InB5N5P (P3m1)

InB5N5P was built from AlB5N5P (P3m1; itself made from BN by substitution) by replacing Al by In.

Structure relaxed by r2SCAN+D3(BJ) in the program VASP. Relaxed separately: PBE+D3(BJ) (VASP).

Computing times, on virtual CPUs of a shared server
Method | k-points | One run
r2SCAN+D3(BJ) (VASP) | 15×15×2 | not given
r2SCAN+D3(BJ) (GPAW) | 15×15×2 | 8.3 min on 8 CPUs
PBE+D3(BJ) (VASP) | 15×15×2 | not given
r2SCAN (VASP) | 15×15×2 | not given
One run is the wall time to compute the 12-atom cell from scratch, at fixed geometry with those k-points, plus any analysis of its bands, orbitals and charges, which differs between methods.

A machine-learned potential finds that this structure, once disturbed, distorts and gains at least 613 meV per atom. The density of states is a broadened average over interpolated bands, and can be 20% or more from the value at the Fermi level itself. The formation energy's elemental references include orthorhombic P.

The crystal is trigonal, P3m1 (No. 156), with a = 2.640 Å, c = 19.514 Å. Its sites are B 1b (1/3, 2/3, 0.1206), 1a (0, 0, 0.3483), 1b (1/3, 2/3, 0.5155), 1a (0, 0, 0.6814), 1b (1/3, 2/3, 0.8469); N 1b (1/3, 2/3, 0.9269), 1b (1/3, 2/3, 0.3481), 1c (2/3, 1/3, 0.5152), 1b (1/3, 2/3, 0.6808), 1c (2/3, 1/3, 0.8304); In 1a (0, 0, 0.0092); P 1c (2/3, 1/3, 0.1768).

Property | Method and value
Formation energy (eV/atom) | r2SCAN+D3(BJ) gives −0.183, PBE+D3(BJ) gives −0.139
Volume per atom (Å³) | r2SCAN+D3(BJ) gives 9.81, PBE+D3(BJ) gives 9.88
Density of states within 0.4 eV of E_F (states/eV per atom) | r2SCAN+D3(BJ) gives 0.26, PBE+D3(BJ) gives 0.29

It has no band gap in r2SCAN+D3(BJ), and the states at the Fermi level are mainly N p. In GPAW, r2SCAN+D3(BJ) gives a formation energy of −0.143 eV/atom. The tight-binding model GFN1-xTB has no result, as its cell changes shape by over a third as it relaxes.